Relaxed structures: Mg4GeS5

In Mg4GeS5, a fraction x of the S atoms was replaced by Se. Every composition used one cell of 10 atoms with 5 of these sites, and the atoms and the lattice relaxed.

Mg4GeS5 (I4), relaxed in LDA (VASP):
{"group": "I4", "cell": {"a": 8.185, "c": 5.194}, "sites": [["Ge", "2a", 0, 0, 0.501], ["Mg", "8c", 0.1031, 0.3, 0.001], ["S", "2a", 0, 0, 0.0008], ["S", "8c", 0.1026, 0.3057, 0.5009]]}

Mg4GeS5 (I4), relaxed in HSE06 (our DFT code):
{"group": "I4", "cell": {"a": 8.293, "c": 5.27}, "sites": [["Ge", "2a", 0, 0, 0.4874], ["Mg", "8c", 0.1034, 0.301, 0.9997], ["S", "2a", 0, 0, 0.021], ["S", "8c", 0.1039, 0.3067, 0.5005]]}

Mg4GeS5 (I4), relaxed in HISS (our DFT code):
{"group": "I4", "cell": {"a": 8.287, "c": 5.27}, "sites": [["Ge", "2a", 0, 0, 0.4835], ["Mg", "8c", 0.1036, 0.3016, 0.9992], ["S", "2a", 0, 0, 0.0285], ["S", "8c", 0.1045, 0.3071, 0.5002]]}

Mg4GeS5 (I4), relaxed in WC (SIESTA):
{"group": "I4", "cell": {"a": 8.33, "c": 5.283}, "sites": [["Ge", "2a", 0, 0, 0.5], ["Mg", "8c", 0.1028, 0.3, 0.0009], ["S", "2a", 0, 0, 0.0022], ["S", "8c", 0.1027, 0.3057, 0.5009]]}

Mg4GeSe2S3 (Cm), relaxed in r2SCAN (our DFT code):
{"group": "Cm", "cell": {"a": 11.951, "b": 5.396, "c": 8.454, "beta": 134.93}, "sites": [["Ge", "2a", 0.4947, 0, 0.9977], ["Mg", "2a", 0.1139, 0, 0.4205], ["Mg", "2a", 0.1867, 0.5, 0.7859], ["Mg", "2a", 0.3068, 0, 0.2001], ["Mg", "2a", 0.3961, 0.5, 0.5975], ["S", "2a", 0.1035, 0.5, 0.41], ["S", "2a", 0.1901, 0, 0.7938], ["S", "2a", 0.3961, 0, 0.5916], ["Se", "2a", 0.3045, 0.5, 0.2017], ["Se", "2a", 0.4982, 0.5, 0.0011]]}

Mg4GeSe2S3 (Cm), relaxed in HSE06 (our DFT code):
{"group": "Cm", "cell": {"a": 11.929, "b": 5.388, "c": 8.44, "beta": 134.93}, "sites": [["Ge", "2a", 0.4945, 0, 0.9977], ["Mg", "2a", 0.1142, 0, 0.421], ["Mg", "2a", 0.1862, 0.5, 0.7851], ["Mg", "2a", 0.3071, 0, 0.2007], ["Mg", "2a", 0.3962, 0.5, 0.5975], ["S", "2a", 0.1035, 0.5, 0.4098], ["S", "2a", 0.1903, 0, 0.794], ["S", "2a", 0.396, 0, 0.5915], ["Se", "2a", 0.3046, 0.5, 0.2016], ["Se", "2a", 0.4981, 0.5, 0.0011]]}

Mg4GeSe3S2 (Cm), relaxed in LDA (VASP):
{"group": "Cm", "cell": {"a": 11.899, "b": 5.365, "c": 8.418, "beta": 134.96}, "sites": [["Ge", "2a", 0.0043, 0.5, 0.0108], ["Mg", "2a", 0.1043, 0, 0.8049], ["Mg", "2a", 0.1955, 0.5, 0.5786], ["Mg", "2a", 0.3039, 0, 0.3972], ["Mg", "2a", 0.395, 0.5, 0.2039], ["S", "2a", 0.3078, 0.5, 0.4085], ["S", "2a", 0.398, 0, 0.2031], ["Se", "2a", 0.1031, 0.5, 0.7976], ["Se", "2a", 0.1979, 0, 0.5936], ["Se", "2a", 0.4996, 0.5, 0.0017]]}

Mg4GeSe3S2 (Cm), relaxed in HSE06 (our DFT code):
{"group": "Cm", "cell": {"a": 12.057, "b": 5.432, "c": 8.53, "beta": 134.97}, "sites": [["Ge", "2a", 0.0038, 0.5, 0.0088], ["Mg", "2a", 0.1043, 0, 0.8048], ["Mg", "2a", 0.1951, 0.5, 0.5774], ["Mg", "2a", 0.3043, 0, 0.3974], ["Mg", "2a", 0.3948, 0.5, 0.2045], ["S", "2a", 0.3085, 0.5, 0.4098], ["S", "2a", 0.3976, 0, 0.2043], ["Se", "2a", 0.1038, 0.5, 0.7985], ["Se", "2a", 0.1973, 0, 0.5926], ["Se", "2a", 0.5, 0.5, 0.0019]]}

Mg4GeSe3S2 (Cm), relaxed in HISS (our DFT code):
{"group": "Cm", "cell": {"a": 12.052, "b": 5.422, "c": 8.525, "beta": 134.98}, "sites": [["Ge", "2a", 0.4991, 0, 0.9939], ["Mg", "2a", 0.1071, 0, 0.7951], ["Mg", "2a", 0.1974, 0.5, 0.6027], ["Mg", "2a", 0.3071, 0, 0.4236], ["Mg", "2a", 0.3977, 0.5, 0.1952], ["S", "2a", 0.1043, 0.5, 0.7949], ["S", "2a", 0.1926, 0, 0.5892], ["Se", "2a", 0.002, 0, 0.9978], ["Se", "2a", 0.3042, 0.5, 0.4068], ["Se", "2a", 0.398, 0, 0.2007]]}

Mg4GeSe3S2 (Cm), relaxed in WC (SIESTA):
{"group": "Cm", "cell": {"a": 12.131, "b": 5.465, "c": 8.58, "beta": 134.97}, "sites": [["Ge", "2a", 0.0047, 0.5, 0.0115], ["Mg", "2a", 0.1041, 0, 0.8046], ["Mg", "2a", 0.1953, 0.5, 0.5785], ["Mg", "2a", 0.3038, 0, 0.3968], ["Mg", "2a", 0.3949, 0.5, 0.204], ["S", "2a", 0.3083, 0.5, 0.4094], ["S", "2a", 0.3975, 0, 0.203], ["Se", "2a", 0.1034, 0.5, 0.7977], ["Se", "2a", 0.1976, 0, 0.5929], ["Se", "2a", 0.4996, 0.5, 0.0016]]}

Mg4GeSe4S (Cm), relaxed in r2SCAN (our DFT code):
{"group": "Cm", "cell": {"a": 12.203, "b": 5.483, "c": 8.628, "beta": 134.98}, "sites": [["Ge", "2a", 0.0017, 0.5, 0.9972], ["Mg", "2a", 0.1035, 0, 0.8022], ["Mg", "2a", 0.1986, 0.5, 0.6035], ["Mg", "2a", 0.3115, 0, 0.4177], ["Mg", "2a", 0.3877, 0.5, 0.1825], ["S", "2a", 0.1039, 0.5, 0.796], ["Se", "2a", 0.0027, 0, 0.0009], ["Se", "2a", 0.1945, 0, 0.5913], ["Se", "2a", 0.3072, 0.5, 0.409], ["Se", "2a", 0.3981, 0, 0.1996]]}

Mg4GeSe4S (Cm), relaxed in HSE06 (our DFT code):
{"group": "Cm", "cell": {"a": 12.184, "b": 5.476, "c": 8.614, "beta": 134.98}, "sites": [["Ge", "2a", 0.0001, 0.5, 0.0032], ["Mg", "2a", 0.1143, 0, 0.8176], ["Mg", "2a", 0.19, 0.5, 0.582], ["Mg", "2a", 0.3034, 0, 0.3962], ["Mg", "2a", 0.3984, 0.5, 0.198], ["S", "2a", 0.398, 0, 0.2037], ["Se", "2a", 0.1037, 0.5, 0.8003], ["Se", "2a", 0.1948, 0, 0.591], ["Se", "2a", 0.3075, 0.5, 0.409], ["Se", "2a", 0.4991, 0.5, 0.9991]]}

Mg4GeSe5 (I4/m), relaxed in LDA (VASP):
{"group": "I4/m", "cell": {"a": 8.587, "c": 5.448}, "sites": [["Ge", "2b", 0, 0, 0.5], ["Mg", "8h", 0.1031, 0.2995, 0], ["Se", "2a", 0, 0, 0], ["Se", "8h", 0.1015, 0.3045, 0.5]]}

Mg4GeSe5 (I4/m), relaxed in HSE06 (our DFT code):
{"group": "I4/m", "cell": {"a": 8.701, "c": 5.517}, "sites": [["Ge", "2b", 0, 0, 0.5], ["Mg", "8h", 0.1031, 0.2999, 0], ["Se", "2a", 0, 0, 0], ["Se", "8h", 0.1023, 0.305, 0.5]]}

Mg4GeSe5 (I4/m), relaxed in HISS (our DFT code):
{"group": "I4/m", "cell": {"a": 8.694, "c": 5.508}, "sites": [["Ge", "2b", 0, 0, 0.5], ["Mg", "8h", 0.1031, 0.3, 0], ["Se", "2a", 0, 0, 0], ["Se", "8h", 0.1023, 0.3049, 0.5]]}

Mg4GeSe5 (I4/m), relaxed in WC (SIESTA):
{"group": "I4/m", "cell": {"a": 8.759, "c": 5.554}, "sites": [["Ge", "2b", 0, 0, 0.5], ["Mg", "8h", 0.1033, 0.2994, 0], ["Se", "2a", 0, 0, 0], ["Se", "8h", 0.102, 0.3049, 0.5]]}
